Relaxed structures: Cu

In pure Cu, every Cu atom was replaced by Rh or Pt. Each began in the structure of Cu, and the atoms and the lattice relaxed within its symmetry.

Cu (R-3m), relaxed in vdW-DF3-opt1 (Quantum ESPRESSO):
{"group": "R-3m", "cell": {"a": 2.524, "c": 18.498}, "sites": [["Cu", "3a", 0, 0, 0], ["Cu", "6c", 0, 0, 0.2224]]}

Cu (R-3m), relaxed in HSE06 (our DFT code):
{"group": "R-3m", "cell": {"a": 2.555, "c": 19.092}, "sites": [["Cu", "3a", 0, 0, 0], ["Cu", "6c", 0, 0, 0.2223]]}

Cu (R-3m), relaxed in HSE12 (our DFT code):
{"group": "R-3m", "cell": {"a": 2.556, "c": 19.123}, "sites": [["Cu", "3a", 0, 0, 0], ["Cu", "6c", 0, 0, 0.2223]]}

Cu (R-3m), relaxed in AM05 (SIESTA):
{"group": "R-3m", "cell": {"a": 2.508, "c": 18.454}, "sites": [["Cu", "3a", 0, 0, 0], ["Cu", "6c", 0, 0, 0.2224]]}

Rh (R-3m), relaxed in vdW-DF3-opt1 (Quantum ESPRESSO):
{"group": "R-3m", "cell": {"a": 2.691, "c": 19.73}, "sites": [["Rh", "3a", 0, 0, 0], ["Rh", "6c", 0, 0, 0.2227]]}

Rh (R-3m), relaxed in r2SCAN+D3(BJ) (our DFT code):
{"group": "R-3m", "cell": {"a": 2.679, "c": 19.652}, "sites": [["Rh", "3a", 0, 0, 0], ["Rh", "6c", 0, 0, 0.2228]]}

Rh (R-3m), relaxed in HSE06 (our DFT code):
{"group": "R-3m", "cell": {"a": 2.67, "c": 19.726}, "sites": [["Rh", "3a", 0, 0, 0], ["Rh", "6c", 0, 0, 0.224]]}

Rh (R-3m), relaxed in HSE12 (our DFT code):
{"group": "R-3m", "cell": {"a": 2.665, "c": 19.728}, "sites": [["Rh", "3a", 0, 0, 0], ["Rh", "6c", 0, 0, 0.2244]]}

Rh (R-3m), relaxed in AM05 (SIESTA):
{"group": "R-3m", "cell": {"a": 2.68, "c": 19.635}, "sites": [["Rh", "3a", 0, 0, 0], ["Rh", "6c", 0, 0, 0.2227]]}

Pt (R-3m), relaxed in r2SCAN+D3(BJ) (our DFT code):
{"group": "R-3m", "cell": {"a": 2.741, "c": 20.955}, "sites": [["Pt", "3a", 0, 0, 0], ["Pt", "6c", 0, 0, 0.2226]]}

Pt (R-3m), relaxed in AM05 (SIESTA):
{"group": "R-3m", "cell": {"a": 2.748, "c": 20.701}, "sites": [["Pt", "3a", 0, 0, 0], ["Pt", "6c", 0, 0, 0.2227]]}
